Relaxed structures: La3NbO7

In La3NbO7, one La atom in 12 (6-fold site) was replaced by Sr, Y or Eu. All runs used one cell of 44 atoms, in which the atoms and the lattice relaxed.

La3NbO7 (Pnma), relaxed in PBEsol (our DFT code):
{"group": "Pnma", "cell": {"a": 7.709, "b": 11.078, "c": 7.622}, "sites": [["La", "4c", 0.0082, 0.25, 0.7192], ["La", "8d", 0.2493, 0.5244, 0.5491], ["Nb", "4c", 0.0055, 0.25, 0.2489], ["O", "4c", 0.2465, 0.25, 0.179], ["O", "8d", 0.0339, 0.1287, 0.4491], ["O", "8d", 0.0406, 0.6176, 0.9104], ["O", "8d", 0.246, 0.619, 0.2745]]}

La3NbO7 (Pnma), relaxed in rev-vdW-DF2 (CP2K):
{"group": "Pnma", "cell": {"a": 7.775, "b": 11.216, "c": 7.69}, "sites": [["La", "4c", 0.0084, 0.25, 0.7197], ["La", "8d", 0.249, 0.5249, 0.5509], ["Nb", "4c", 0.0062, 0.25, 0.248], ["O", "4c", 0.2468, 0.25, 0.177], ["O", "8d", 0.0352, 0.1287, 0.4463], ["O", "8d", 0.0413, 0.6186, 0.9111], ["O", "8d", 0.2458, 0.619, 0.2753]]}

Sr substituting for La (6-fold site) in La3NbO7 (Pnma), 1 in 12, spin-polarized, relaxed in PBEsol (our DFT code):
44
Lattice="-0.0028 0 7.6256 7.7313 0 -0.0028 0 11.0631 0" pbc="T T T"
La 1.939 0.264 0.375
O 4.118 1.428 0.38
O 4.118 4.103 0.38
La 1.939 5.267 0.375
O 7.421 1.304 0.675
O 7.421 4.228 0.675
O 1.905 2.766 1.375
O 5.703 6.799 1.697
La 3.811 8.297 1.677
O 5.703 9.796 1.697
Nb 0.044 2.766 1.892
Nb 3.912 2.766 1.921
Sr 7.687 8.297 2.024
O 1.974 6.799 2.095
O 1.974 9.795 2.095
O 5.775 2.766 2.436
O 3.561 1.311 3.144
O 3.561 4.22 3.144
La 5.809 0.254 3.43
O 0.256 1.423 3.428
O 0.256 4.109 3.428
La 5.809 5.277 3.43
La 1.92 5.822 4.176
La 1.92 10.772 4.176
O 7.45 6.929 4.268
O 7.45 9.666 4.268
O 4.179 6.834 4.492
O 4.179 9.761 4.492
O 1.956 8.297 5.18
O 5.824 1.321 5.536
La 0.062 2.766 5.475
O 5.824 4.21 5.536
Nb 3.82 8.297 5.71
Nb 7.677 8.297 5.714
O 1.959 1.314 5.895
La 3.924 2.766 5.949
O 1.959 4.217 5.895
O 5.817 8.297 6.28
O 0.314 6.84 6.972
O 0.314 9.755 6.972
La 5.796 5.812 7.248
O 3.596 6.954 7.224
O 3.596 9.64 7.224
La 5.796 10.782 7.248

Sr substituting for La (6-fold site) in La3NbO7 (Pnma), 1 in 12, spin-polarized, relaxed in HSE06 (our DFT code):
44
Lattice="0.0017 0 7.8165 7.7877 0 0.0018 0 11.0113 0" pbc="T T T"
La 1.963 0.282 0.343
La 1.963 5.224 0.343
O 4.122 1.437 0.41
O 4.122 4.068 0.41
O 7.508 1.311 0.749
O 7.508 4.194 0.749
O 1.918 2.753 1.484
La 3.838 8.258 1.658
O 5.738 6.74 1.773
O 5.738 9.777 1.773
Nb 0.05 2.753 1.952
Nb 3.956 2.753 1.971
Sr 7.751 8.258 1.99
O 1.995 6.739 2.109
O 1.995 9.778 2.109
O 5.807 2.753 2.463
O 3.624 1.298 3.187
O 3.624 4.207 3.187
O 0.219 1.393 3.509
O 0.219 4.113 3.509
La 5.811 0.224 3.558
La 5.811 5.281 3.558
La 1.973 5.795 4.213
La 1.973 10.722 4.213
O 7.524 7.102 4.33
O 7.524 9.415 4.33
O 4.184 6.808 4.659
O 4.184 9.708 4.659
O 1.983 8.258 5.411
La 0.076 2.753 5.535
O 5.874 1.29 5.688
O 5.874 4.215 5.688
Nb 3.836 8.258 5.883
O 1.993 1.285 5.997
O 1.993 4.221 5.997
Nb 7.744 8.258 6.009
La 3.963 2.753 6.116
O 5.886 8.258 6.453
O 0.29 6.766 7.106
O 0.29 9.751 7.106
O 3.653 6.92 7.398
O 3.653 9.597 7.398
La 5.81 5.726 7.508
La 5.81 10.791 7.508

Y substituting for La (6-fold site) in La3NbO7 (Pnma), 1 in 12, relaxed in PBEsol (our DFT code):
44
Lattice="-0.004 0 7.6443 7.6517 0 -0.0041 0 11.0494 0" pbc="T T T"
La 1.907 0.256 0.387
O 4.099 1.419 0.392
O 4.099 4.106 0.392
La 1.907 5.269 0.387
O 7.325 1.291 0.708
O 7.325 4.234 0.708
O 1.879 2.762 1.346
O 5.791 6.887 1.732
La 3.741 8.287 1.679
O 5.791 9.687 1.732
Nb 0.037 2.762 1.917
Nb 3.861 2.762 1.913
O 1.774 6.882 2.092
O 1.774 9.692 2.092
Y 7.551 8.287 2.321
O 5.705 2.762 2.483
O 3.491 1.269 3.093
O 3.491 4.255 3.093
La 5.747 0.256 3.434
O 0.267 1.422 3.44
O 0.267 4.103 3.44
La 5.747 5.268 3.434
La 1.888 5.804 4.199
O 7.375 6.981 4.154
O 7.375 9.593 4.154
La 1.888 10.77 4.199
O 4.143 6.822 4.524
O 4.143 9.752 4.524
O 1.95 8.287 5.162
O 5.778 1.296 5.543
La 0.067 2.762 5.498
O 5.778 4.229 5.543
Nb 3.784 8.287 5.735
Nb 7.61 8.287 5.72
O 1.952 1.309 5.926
O 1.952 4.215 5.926
La 3.896 2.762 5.994
O 5.776 8.287 6.3
O 0.346 6.759 6.817
O 0.346 9.815 6.817
La 5.748 5.806 7.286
O 3.565 6.954 7.281
O 3.565 9.62 7.281
La 5.748 10.768 7.286

Y substituting for La (6-fold site) in La3NbO7 (Pnma), 1 in 12, relaxed in HSE06 (our DFT code):
44
Lattice="-0.0044 0 7.7446 7.6882 0 -0.0045 0 11.0722 0" pbc="T T T"
La 1.913 0.244 0.359
O 4.096 1.429 0.41
O 4.096 4.107 0.41
La 1.913 5.293 0.359
O 7.381 1.305 0.733
O 7.381 4.231 0.733
O 1.884 2.768 1.399
La 3.755 8.304 1.662
O 5.824 6.892 1.775
O 5.824 9.717 1.775
Nb 0.042 2.768 1.932
Nb 3.885 2.768 1.945
O 1.785 6.887 2.103
O 1.785 9.721 2.103
Y 7.586 8.304 2.371
O 5.728 2.768 2.48
O 3.53 1.285 3.117
O 3.53 4.252 3.117
La 5.774 0.246 3.51
O 0.246 1.432 3.471
O 0.246 4.104 3.471
La 5.774 5.29 3.51
La 1.899 5.805 4.221
O 7.433 7.002 4.219
O 7.433 9.607 4.219
La 1.899 10.803 4.221
O 4.142 6.847 4.604
O 4.142 9.761 4.604
O 1.963 8.304 5.267
La 0.071 2.768 5.531
O 5.804 1.288 5.635
O 5.804 4.248 5.635
Nb 3.797 8.304 5.802
Nb 7.64 8.304 5.798
O 1.958 1.3 5.985
O 1.958 4.236 5.985
La 3.918 2.768 6.109
O 5.805 8.304 6.346
O 0.32 6.795 6.903
O 0.32 9.814 6.903
La 5.778 5.809 7.411
O 3.602 6.975 7.365
O 3.602 9.633 7.365
La 5.778 10.8 7.411

Y substituting for La (6-fold site) in La3NbO7 (Pnma), 1 in 12, relaxed in rev-vdW-DF2 (CP2K):
44
Lattice="-0.0051 0 7.7025 7.7199 0 -0.0051 0 11.1832 0" pbc="T T T"
La 1.926 0.261 0.403
O 4.143 1.436 0.421
O 4.143 4.155 0.421
La 1.926 5.331 0.403
O 7.387 1.325 0.696
O 7.387 4.267 0.696
O 1.898 2.796 1.352
O 5.852 6.973 1.741
La 3.774 8.387 1.705
O 5.852 9.802 1.741
Nb 0.04 2.796 1.925
Nb 3.898 2.796 1.941
O 1.782 6.967 2.115
O 1.782 9.808 2.115
Y 7.619 8.387 2.337
O 5.758 2.796 2.514
O 3.519 1.298 3.136
O 3.519 4.293 3.136
La 5.8 0.263 3.447
O 0.272 1.439 3.448
O 0.272 4.152 3.448
La 5.8 5.329 3.447
La 1.899 5.877 4.244
O 7.437 7.07 4.196
O 7.437 9.705 4.196
La 1.899 10.898 4.244
O 4.178 6.922 4.533
O 4.178 9.853 4.533
O 1.965 8.387 5.189
O 5.829 1.307 5.579
La 0.066 2.796 5.552
O 5.829 4.284 5.579
Nb 3.814 8.387 5.765
Nb 7.675 8.387 5.768
O 1.971 1.325 5.979
La 3.931 2.796 6.032
O 1.971 4.266 5.979
O 5.825 8.387 6.344
O 0.35 6.852 6.878
O 0.35 9.923 6.878
La 5.797 5.882 7.331
O 3.59 7.038 7.313
O 3.59 9.737 7.313
La 5.797 10.893 7.331

Eu substituting for La (6-fold site) in La3NbO7 (Pnma), 1 in 12, spin-polarized, relaxed in PBEsol (our DFT code):
44
Lattice="-0.0035 0 7.6347 7.6781 0 -0.0035 0 11.0504 0" pbc="T T T"
La 1.919 0.26 0.379
O 4.107 1.42 0.39
O 4.107 4.105 0.39
La 1.919 5.265 0.379
O 7.357 1.292 0.701
O 7.357 4.233 0.701
O 1.888 2.763 1.355
O 5.773 6.875 1.727
La 3.765 8.288 1.679
O 5.773 9.701 1.727
Nb 0.041 2.763 1.912
Nb 3.878 2.763 1.916
O 1.826 6.87 2.092
O 1.826 9.706 2.092
Eu 7.599 8.288 2.212
O 5.728 2.763 2.469
O 3.513 1.279 3.107
O 3.513 4.246 3.107
La 5.769 0.256 3.437
O 0.264 1.421 3.437
O 0.264 4.104 3.437
La 5.769 5.269 3.437
La 1.898 5.805 4.193
O 7.407 6.967 4.168
O 7.407 9.609 4.168
La 1.898 10.77 4.193
O 4.152 6.823 4.511
O 4.152 9.752 4.511
O 1.951 8.288 5.173
O 5.794 1.303 5.539
La 0.065 2.763 5.493
O 5.794 4.223 5.539
Nb 3.795 8.288 5.725
Nb 7.63 8.288 5.709
O 1.955 1.311 5.918
O 1.955 4.214 5.918
La 3.906 2.763 5.976
O 5.789 8.288 6.282
O 0.328 6.783 6.861
O 0.328 9.793 6.861
La 5.762 5.802 7.271
O 3.578 6.95 7.263
O 3.578 9.626 7.263
La 5.762 10.774 7.271

Eu substituting for La (6-fold site) in La3NbO7 (Pnma), 1 in 12, spin-polarized, relaxed in HSE06 (our DFT code):
44
Lattice="-0.0034 0 7.7418 7.7067 0 -0.0034 0 11.0786 0" pbc="T T T"
La 1.922 0.25 0.355
O 4.102 1.431 0.407
O 4.102 4.108 0.407
La 1.922 5.29 0.355
O 7.403 1.306 0.732
O 7.403 4.234 0.732
O 1.889 2.77 1.404
La 3.772 8.309 1.66
O 5.804 6.881 1.773
O 5.804 9.737 1.773
Nb 0.045 2.77 1.929
Nb 3.897 2.77 1.947
O 1.827 6.877 2.105
O 1.827 9.741 2.105
Eu 7.619 8.309 2.308
O 5.743 2.77 2.472
O 3.545 1.293 3.126
O 3.545 4.246 3.126
La 5.787 0.249 3.515
O 0.245 1.433 3.47
O 0.245 4.106 3.47
La 5.787 5.291 3.515
La 1.909 5.806 4.219
O 7.457 6.996 4.232
O 7.457 9.622 4.232
La 1.909 10.812 4.219
O 4.149 6.85 4.601
O 4.149 9.768 4.601
O 1.965 8.309 5.273
La 0.071 2.77 5.527
O 5.816 1.294 5.634
O 5.816 4.245 5.634
Nb 3.805 8.309 5.797
Nb 7.656 8.309 5.8
O 1.961 1.303 5.982
O 1.961 4.237 5.982
La 3.926 2.77 6.101
O 5.817 8.309 6.336
O 0.311 6.814 6.936
O 0.311 9.804 6.936
La 5.786 5.807 7.404
O 3.611 6.977 7.354
O 3.611 9.641 7.354
La 5.786 10.811 7.404
